Crystal record: In2LiNiH6 (Fm-3m)

This crystal was built from Na2LiCoH6 (Fm-3m) by replacing Co by Ni, then replacing Na by In.

We optimised the atoms and lattice with plane-wave r2SCAN in VASP, keeping the symmetry. For comparison we relaxed it with the hybrid HSE06 (VASP), PBEsol (VASP) and the machine-learned potential PET-OMat-S.

Computing times, on virtual CPUs of a shared AMD EPYC server
Method | k-points | One run
r2SCAN (VASP) | 7×7×7 | not given
r2SCAN (GPAW) | 7×7×7 | 2.4 min on 2 CPUs
PBEsol (VASP) | 7×7×7 | not given
MS-PBEl (VASP) | 7×7×7 | not given
HSE06 (VASP) | 6×6×6 | not given
PET-OMat-S | n/a | under 1 s on 1 CPU
PBEsol+DMFT (w2dynamics) | 14×14×14 | not given
One run is the wall time to compute the 10-atom cell from scratch, at fixed geometry with those k-points, plus any analysis of its bands, orbitals and charges, which differs between methods. HSE06 (VASP) takes its exact exchange from every second k-point along each axis. DMFT's k-points and times are for primitive cells, which can have fewer atoms, and one run covers its bands and all the iterations of its loop.

A machine-learned potential finds that this structure, once disturbed, distorts and gains at least 136 meV per atom. The properties listed below are for a state with no moment on Ni. HSE06 tends to make a metal's bands too wide and its moments too large, so a GGA is often nearer to measurement. The density of states is a broadened average over interpolated bands, and can be 20% or more from the value at the Fermi level itself.

Method | Formation energy (eV/atom) | Volume per atom (Å³) | Density of states within 0.4 eV of E_F (states/eV per atom)
r2SCAN | 0.221 | 11.74 | 0.25
HSE06 | 0.235 | 11.95 | 0.21
PBEsol | 0.170 | 10.06 | 0.29
PET-OMat-S | 0.168 | 11.42 | n/a

It has no band gap in r2SCAN. It has none in HSE06 either. Local-orbital BLYP in the program SIESTA disagrees on the volume per atom, giving 13.48 Å³. Dynamical mean-field theory (PBEsol+DMFT in w2dynamics; U = 8.5 eV and J = 0.93 eV on Ni d) describes the paramagnet at 600 K. Such results depend on U and J. The paramagnet is a Fermi liquid. It has a mass enhancement of 1.1 and no large unscreened d moment.

At 0 K, PBEsol finds it unstable, with imaginary vibration at the zone centre (down to 64i cm⁻¹). In r2SCAN it is unstable against its elements.

The crystal is cubic (Fm-3m). Its primitive cell in POSCAR format:
In2LiNiH6
1.0
0 3.8866 3.8866
3.8866 0 3.8866
3.8866 3.8866 0
H Li In Ni
6 1 2 1
Direct
0.7012 0.2988 0.2988
0.2988 0.7012 0.7012
0.2988 0.7012 0.2988
0.7012 0.2988 0.7012
0.2988 0.2988 0.7012
0.7012 0.7012 0.2988
0 0 0
0.25 0.25 0.25
0.75 0.75 0.75
0.5 0.5 0.5